Relaxed structures: Br2ICl

Biaxial strain was applied to Br2ICl in the (001) plane. Positive strain is tensile. Indices refer to the conventional cell of the ordered crystal (C2/m). The atoms and the rest of the lattice relaxed, so that the only stress is the imposed one.

Br2ICl (C2/m), relaxed in HSE06+D3 (VASP):
{"group": "C2/m", "cell": {"a": 17.086, "b": 7.15, "c": 5.07, "beta": 107.18}, "sites": [["Br", "2a", 0, 0, 0], ["Br", "2d", 0, 0.5, 0.5], ["Br", "4i", 0.2446, 0.5, 0.7578], ["Cl", "4i", 0.115, 0.5, 0.3273], ["I", "4i", 0.1325, 0, 0.8102]]}

Br2ICl (C2/m), -3% biaxial strain in the (001) plane, relaxed in HSE06+D3 (VASP):
{"group": "C2/m", "cell": {"a": 16.597, "b": 6.942, "c": 5.21, "beta": 106.93}, "sites": [["Br", "2a", 0, 0, 0], ["Br", "2d", 0, 0.5, 0.5], ["Br", "4i", 0.2445, 0.5, 0.7353], ["Cl", "4i", 0.1118, 0.5, 0.9065], ["I", "4i", 0.1306, 0, 0.4539]]}

Br2ICl (C2/m), -3% biaxial strain in the (001) plane, relaxed in rVV10 (our DFT code) (doubtful: it relaxed to a cell whose proportions differ from the given one's by over 8%):
{"group": "C2/m", "cell": {"a": 17.042, "b": 6.562, "c": 4.696, "beta": 104.68}, "sites": [["Br", "2a", 0, 0, 0], ["Br", "2d", 0, 0.5, 0.5], ["Br", "4i", 0.245, 0.5, 0.7304], ["Cl", "4i", 0.113, 0.5, 0.9427], ["I", "4i", 0.1299, 0, 0.5015]]}

Br2ICl (C2/m), -3% biaxial strain in the (001) plane, relaxed in r2SCAN+D3(BJ) (our DFT code):
{"group": "C2/m", "cell": {"a": 16.676, "b": 6.554, "c": 4.889, "beta": 105.59}, "sites": [["Br", "2a", 0, 0, 0], ["Br", "2d", 0, 0.5, 0.5], ["Br", "4i", 0.246, 0.5, 0.732], ["Cl", "4i", 0.1124, 0.5, 0.9273], ["I", "4i", 0.1293, 0, 0.4817]]}

Br2ICl (C2/m), -1.5% biaxial strain in the (001) plane, relaxed in HSE06+D3 (VASP):
{"group": "C2/m", "cell": {"a": 16.853, "b": 7.049, "c": 5.136, "beta": 107.15}, "sites": [["Br", "2a", 0, 0, 0], ["Br", "2d", 0, 0.5, 0.5], ["Br", "4i", 0.2446, 0.5, 0.7334], ["Cl", "4i", 0.1136, 0.5, 0.9051], ["I", "4i", 0.1316, 0, 0.4547]]}

Br2ICl (C2/m), -1.5% biaxial strain in the (001) plane, relaxed in rVV10 (our DFT code) (doubtful: it relaxed to a cell whose proportions differ from the given one's by over 8%):
{"group": "C2/m", "cell": {"a": 17.304, "b": 6.664, "c": 4.593, "beta": 104.44}, "sites": [["Br", "2a", 0, 0, 0], ["Br", "2d", 0, 0.5, 0.5], ["Br", "4i", 0.2444, 0.5, 0.7266], ["Cl", "4i", 0.1138, 0.5, 0.9415], ["I", "4i", 0.1305, 0, 0.5032]]}

Br2ICl (C2/m), -1.5% biaxial strain in the (001) plane, relaxed in r2SCAN+D3(BJ) (our DFT code):
{"group": "C2/m", "cell": {"a": 16.93, "b": 6.656, "c": 4.801, "beta": 105.45}, "sites": [["Br", "2a", 0, 0, 0], ["Br", "2d", 0, 0.5, 0.5], ["Br", "4i", 0.2455, 0.5, 0.7293], ["Cl", "4i", 0.1134, 0.5, 0.9257], ["I", "4i", 0.1301, 0, 0.4822]]}

Br2ICl (C2/m), +1.5% biaxial strain in the (001) plane, relaxed in HSE06+D3 (VASP):
{"group": "C2/m", "cell": {"a": 17.208, "b": 7.264, "c": 5.01, "beta": 106.0}, "sites": [["Br", "2a", 0, 0, 0], ["Br", "2d", 0, 0.5, 0.5], ["Br", "4i", 0.2448, 0.5, 0.7605], ["Cl", "4i", 0.1168, 0.5, 0.3341], ["I", "4i", 0.1334, 0, 0.812]]}

Br2ICl (C2/m), +1.5% biaxial strain in the (001) plane, relaxed in rVV10 (our DFT code) (doubtful: it relaxed to a cell whose proportions differ from the given one's by over 8%):
{"group": "C2/m", "cell": {"a": 17.83, "b": 6.867, "c": 4.402, "beta": 103.96}, "sites": [["Br", "2a", 0, 0, 0], ["Br", "2d", 0, 0.5, 0.5], ["Br", "4i", 0.2435, 0.5, 0.7198], ["Cl", "4i", 0.1151, 0.5, 0.9361], ["I", "4i", 0.1314, 0, 0.5042]]}

Br2ICl (C2/m), +1.5% biaxial strain in the (001) plane, relaxed in r2SCAN+D3(BJ) (our DFT code) (doubtful: it relaxed to a cell whose proportions differ from the given one's by over 8%):
{"group": "C2/m", "cell": {"a": 17.438, "b": 6.859, "c": 4.614, "beta": 105.01}, "sites": [["Br", "2a", 0, 0, 0], ["Br", "2d", 0, 0.5, 0.5], ["Br", "4i", 0.2446, 0.5, 0.7243], ["Cl", "4i", 0.1149, 0.5, 0.921], ["I", "4i", 0.1313, 0, 0.4819]]}

Br2ICl (C2/m), +3% biaxial strain in the (001) plane, relaxed in HSE06+D3 (VASP):
{"group": "C2/m", "cell": {"a": 17.341, "b": 7.371, "c": 4.957, "beta": 104.95}, "sites": [["Br", "2a", 0, 0, 0], ["Br", "2d", 0, 0.5, 0.5], ["Br", "4i", 0.245, 0.5, 0.764], ["Cl", "4i", 0.1183, 0.5, 0.3419], ["I", "4i", 0.1341, 0, 0.8137]]}

Br2ICl (C2/m), +3% biaxial strain in the (001) plane, relaxed in rVV10 (our DFT code) (doubtful: it relaxed to a cell whose proportions differ from the given one's by over 8%):
{"group": "C2/m", "cell": {"a": 18.094, "b": 6.968, "c": 4.319, "beta": 103.81}, "sites": [["Br", "2a", 0, 0, 0], ["Br", "2d", 0, 0.5, 0.5], ["Br", "4i", 0.2433, 0.5, 0.7697], ["Cl", "4i", 0.1157, 0.5, 0.2997], ["I", "4i", 0.1319, 0, 0.7604]]}

Br2ICl (C2/m), +3% biaxial strain in the (001) plane, relaxed in r2SCAN+D3(BJ) (our DFT code) (doubtful: it relaxed to a cell whose proportions differ from the given one's by over 8%):
{"group": "C2/m", "cell": {"a": 17.692, "b": 6.96, "c": 4.52, "beta": 104.78}, "sites": [["Br", "2a", 0, 0, 0], ["Br", "2d", 0, 0.5, 0.5], ["Br", "4i", 0.2442, 0.5, 0.7218], ["Cl", "4i", 0.1155, 0.5, 0.9175], ["I", "4i", 0.1317, 0, 0.4809]]}

Br2ICl (C2/m), +3% biaxial strain in the (001) plane, other dimensions held, relaxed in HSE06+D3 (VASP):
{"group": "C2/m", "cell": {"a": 17.461, "b": 7.371, "c": 5.075, "beta": 105.95}, "sites": [["Br", "2a", 0, 0, 0], ["Br", "2d", 0, 0.5, 0.5], ["Br", "4i", 0.245, 0.5, 0.7616], ["Cl", "4i", 0.1171, 0.5, 0.3469], ["I", "4i", 0.1331, 0, 0.8219]]}

Br2ICl (C2/m), +3% biaxial strain in the (001) plane, other dimensions held, relaxed in rVV10 (our DFT code) (doubtful: it relaxed to a cell whose proportions differ from the given one's by over 8%):
{"group": "C2/m", "cell": {"a": 18.064, "b": 6.968, "c": 4.503, "beta": 104.24}, "sites": [["Br", "2a", 0, 0, 0], ["Br", "2d", 0, 0.5, 0.5], ["Br", "4i", 0.244, 0.5, 0.7676], ["Cl", "4i", 0.1161, 0.5, 0.3097], ["I", "4i", 0.1319, 0, 0.7725]]}

Br2ICl (C2/m), +3% biaxial strain in the (001) plane, other dimensions held, relaxed in r2SCAN+D3(BJ) (our DFT code) (doubtful: it relaxed to a cell whose proportions differ from the given one's by over 8%):
{"group": "C2/m", "cell": {"a": 17.671, "b": 6.96, "c": 4.719, "beta": 105.31}, "sites": [["Br", "2a", 0, 0, 0], ["Br", "2d", 0, 0.5, 0.5], ["Br", "4i", 0.2449, 0.5, 0.7656], ["Cl", "4i", 0.116, 0.5, 0.324], ["I", "4i", 0.1318, 0, 0.7938]]}
